Relaxed structures: Sc4WMn5

In Sc4WMn5, the spins of the Mn atoms were started parallel, alternating in sign from one plane of Mn to the next, or absent. The atoms, the lattice and the sizes of the moments relaxed in each state.

Sc4WMn5 (P4/mmm), spins ferromagnetic, unstable to distortion according to a learned potential, relaxed in PBEsol (VASP):
{"group": "P4/mmm", "cell": {"a": 3.05, "c": 16.135}, "sites": [["Mn", "1d", 0.5, 0.5, 0.5], ["Mn", "2h", 0.5, 0.5, 0.0854], ["Mn", "2h", 0.5, 0.5, 0.2949], ["Sc", "2g", 0, 0, 0.1897], ["Sc", "2g", 0, 0, 0.3981], ["W", "1a", 0, 0, 0]]}

Sc4WMn5 (P4/mmm), spins ferromagnetic, unstable to distortion according to a learned potential, relaxed in r2SCAN (our DFT code) (doubtful):
{"group": "P4/mmm", "cell": {"a": 3.205, "c": 17.69}, "sites": [["Mn", "1d", 0.5, 0.5, 0.5], ["Mn", "2h", 0.5, 0.5, 0.0771], ["Mn", "2h", 0.5, 0.5, 0.2914], ["Sc", "2g", 0, 0, 0.1876], ["Sc", "2g", 0, 0, 0.3958], ["W", "1a", 0, 0, 0]]}

Sc4WMn5 (started in P4/mmm), spins alternating (100) planes, relaxed in PBEsol (VASP):
{"group": "Pmmm", "cell": {"a": 3.035, "b": 3.092, "c": 15.984}, "sites": [["Mn", "1h", 0.5, 0.5, 0.5], ["Mn", "2t", 0.5, 0.5, 0.0863], ["Mn", "2t", 0.5, 0.5, 0.2946], ["Sc", "2q", 0, 0, 0.1906], ["Sc", "2q", 0, 0, 0.3973], ["W", "1a", 0, 0, 0]]}

Sc4WMn5 (P4/mmm), spins alternating (110) planes, relaxed in PBEsol (VASP):
{"group": "P4/mmm", "cell": {"a": 3.074, "c": 15.876}, "sites": [["Mn", "1d", 0.5, 0.5, 0.5], ["Mn", "2h", 0.5, 0.5, 0.0871], ["Mn", "2h", 0.5, 0.5, 0.2985], ["Sc", "2g", 0, 0, 0.1908], ["Sc", "2g", 0, 0, 0.4026], ["W", "1a", 0, 0, 0]]}

Sc4WMn5 (P4/mmm), no spin, relaxed in PBEsol (VASP):
{"group": "P4/mmm", "cell": {"a": 3.039, "c": 15.739}, "sites": [["Mn", "1d", 0.5, 0.5, 0.5], ["Mn", "2h", 0.5, 0.5, 0.0872], ["Mn", "2h", 0.5, 0.5, 0.2976], ["Sc", "2g", 0, 0, 0.1958], ["Sc", "2g", 0, 0, 0.3982], ["W", "1a", 0, 0, 0]]}

Sc4WMn5 (P4/mmm), no spin, relaxed in r2SCAN (our DFT code):
{"group": "P4/mmm", "cell": {"a": 3.054, "c": 16.0}, "sites": [["Mn", "1d", 0.5, 0.5, 0.5], ["Mn", "2h", 0.5, 0.5, 0.0857], ["Mn", "2h", 0.5, 0.5, 0.2966], ["Sc", "2g", 0, 0, 0.1943], ["Sc", "2g", 0, 0, 0.3977], ["W", "1a", 0, 0, 0]]}
